Relaxed structures: TaRuRhCo

Hydrostatic pressure was applied to TaRuRhCo. The atoms and the lattice relaxed at each pressure.

TaRuRhCo (Pmmm), relaxed in PBE (VASP):
{"group": "Pmmm", "cell": {"a": 3.775, "b": 3.819, "c": 3.86}, "sites": [["Co", "1g", 0, 0.5, 0.5], ["Rh", "1d", 0.5, 0, 0.5], ["Ru", "1f", 0.5, 0.5, 0], ["Ta", "1a", 0, 0, 0]]}

TaRuRhCo (Pmmm), relaxed in r2SCAN+rVV10 (VASP):
{"group": "Pmmm", "cell": {"a": 3.736, "b": 3.788, "c": 3.834}, "sites": [["Co", "1g", 0, 0.5, 0.5], ["Rh", "1d", 0.5, 0, 0.5], ["Ru", "1f", 0.5, 0.5, 0], ["Ta", "1a", 0, 0, 0]]}

TaRuRhCo (Pmmm), at 2.5 GPa, relaxed in PBE (VASP):
{"group": "Pmmm", "cell": {"a": 3.764, "b": 3.806, "c": 3.847}, "sites": [["Co", "1g", 0, 0.5, 0.5], ["Rh", "1d", 0.5, 0, 0.5], ["Ru", "1f", 0.5, 0.5, 0], ["Ta", "1a", 0, 0, 0]]}

TaRuRhCo (Pmmm), at 5 GPa, relaxed in PBE (VASP):
{"group": "Pmmm", "cell": {"a": 3.754, "b": 3.794, "c": 3.835}, "sites": [["Co", "1g", 0, 0.5, 0.5], ["Rh", "1d", 0.5, 0, 0.5], ["Ru", "1f", 0.5, 0.5, 0], ["Ta", "1a", 0, 0, 0]]}

TaRuRhCo (Pmmm), at 7.5 GPa, relaxed in PBE (VASP):
{"group": "Pmmm", "cell": {"a": 3.744, "b": 3.783, "c": 3.823}, "sites": [["Co", "1g", 0, 0.5, 0.5], ["Rh", "1d", 0.5, 0, 0.5], ["Ru", "1f", 0.5, 0.5, 0], ["Ta", "1a", 0, 0, 0]]}

TaRuRhCo (Pmmm), at 7.5 GPa, relaxed in r2SCAN+rVV10 (VASP):
{"group": "Pmmm", "cell": {"a": 3.708, "b": 3.756, "c": 3.801}, "sites": [["Co", "1g", 0, 0.5, 0.5], ["Rh", "1d", 0.5, 0, 0.5], ["Ru", "1f", 0.5, 0.5, 0], ["Ta", "1a", 0, 0, 0]]}
